Crystal record: Bi2BAlO6 (P4/mmm)

This crystal was modelled from La2GaAlO6 (P4/mmm; itself made from LaAlO3 by substitution) by replacing Ga by Sc, then replacing La by Bi, then replacing Sc by B.

Method
VASP relaxed the cell in PBE, with PBE PAW potentials (B, O, Al, Bi_d), a 520 eV cutoff, Gaussian smearing of 0.1 eV. That geometry also served for LAK (VASP). A copy was also relaxed with the machine-learned potential CHGNet 0.3.0.

Computing times, on virtual CPUs of a shared server
Method | k-points | One run
PBE (VASP) | 8×8×4 | 95 s on 1 CPU
LAK (VASP) | 8×8×4 | 5 min on 1 CPU
CHGNet 0.3.0 | n/a | under 1 s on 1 CPU
One run is the wall time to compute the 10-atom cell from scratch, at fixed geometry with those k-points, plus any analysis of its bands, orbitals and charges, which differs between methods.

A machine-learned potential finds that this structure, once disturbed, distorts and gains at least 347 meV per atom. Spin-orbit coupling is left out of the properties listed below, though the crystal holds Bi.

Properties
Property | Method and value
Band gap (eV) | PBE gives 0.73, LAK gives 1.44
Formation energy (eV/atom) | PBE gives −1.522
Volume per atom (Å³) | PBE gives 10.18, CHGNet 0.3.0 gives 10.22
Harmonic-mean electron mass (m_e) | PBE gives 0.122
Harmonic-mean hole mass (m_e) | PBE gives 1.18

In PBE the valence edge is mainly O p; the conduction edge is mainly Bi p.

Stability
At 0 K, CHGNet 0.3.0 finds it unstable, with imaginary vibration at the zone centre (down to 838i cm⁻¹).

Structure
The crystal is tetragonal, P4/mmm (No. 123), with a = 3.824 Å, c = 6.962 Å. Its sites are O 2f (0, 1/2, 0), 2g (0, 0, 0.282), 2e (0, 1/2, 1/2); Al 1a (0, 0, 0); B 1b (0, 0, 1/2); Bi 2h (1/2, 1/2, 0.266). Al has 6 O at 1.91 to 1.96 Å; B has 6 O at 1.52 to 1.91 Å.